Relaxed structures: Ge2ScGaS5

Hydrostatic pressure was applied to Ge2ScGaS5. The atoms and the lattice relaxed at each pressure.

Ge2ScGaS5 (P3m1), at 2 GPa, relaxed in rev-vdW-DF2 (VASP):
{"group": "P3m1", "cell": {"a": 3.679, "c": 14.741}, "sites": [["Ga", "1a", 0, 0, 0.6692], ["Ge", "1b", "1/3", "2/3", 0.8876], ["Ge", "1c", "2/3", "1/3", 0.1028], ["S", "1a", 0, 0, 0.999], ["S", "1b", "1/3", "2/3", 0.2159], ["S", "1b", "1/3", "2/3", 0.5974], ["S", "1c", "2/3", "1/3", 0.4137], ["S", "1c", "2/3", "1/3", 0.7863], ["Sc", "1a", 0, 0, 0.328]]}

Ge2ScGaS5 (P3m1), at 4 GPa, relaxed in rev-vdW-DF2 (VASP):
{"group": "P3m1", "cell": {"a": 3.648, "c": 14.559}, "sites": [["Ga", "1a", 0, 0, 0.6673], ["Ge", "1b", "1/3", "2/3", 0.8869], ["Ge", "1c", "2/3", "1/3", 0.1033], ["S", "1a", 0, 0, 0.9989], ["S", "1b", "1/3", "2/3", 0.2172], ["S", "1b", "1/3", "2/3", 0.5945], ["S", "1c", "2/3", "1/3", 0.4173], ["S", "1c", "2/3", "1/3", 0.7849], ["Sc", "1a", 0, 0, 0.3298]]}

Ge2ScGaS5 (P3m1), at 6 GPa, relaxed in rev-vdW-DF2 (VASP):
{"group": "P3m1", "cell": {"a": 3.621, "c": 14.408}, "sites": [["Ga", "1a", 0, 0, 0.6662], ["Ge", "1b", "1/3", "2/3", 0.8865], ["Ge", "1c", "2/3", "1/3", 0.1035], ["S", "1a", 0, 0, 0.9987], ["S", "1b", "1/3", "2/3", 0.2178], ["S", "1b", "1/3", "2/3", 0.5926], ["S", "1c", "2/3", "1/3", 0.4198], ["S", "1c", "2/3", "1/3", 0.784], ["Sc", "1a", 0, 0, 0.331]]}

Ge2ScGaS5 (P3m1), at 8 GPa, relaxed in rev-vdW-DF2 (VASP):
{"group": "P3m1", "cell": {"a": 3.597, "c": 14.282}, "sites": [["Ga", "1a", 0, 0, 0.6656], ["Ge", "1b", "1/3", "2/3", 0.8862], ["Ge", "1c", "2/3", "1/3", 0.1037], ["S", "1a", 0, 0, 0.9985], ["S", "1b", "1/3", "2/3", 0.2181], ["S", "1b", "1/3", "2/3", 0.5912], ["S", "1c", "2/3", "1/3", 0.4217], ["S", "1c", "2/3", "1/3", 0.7834], ["Sc", "1a", 0, 0, 0.3317]]}
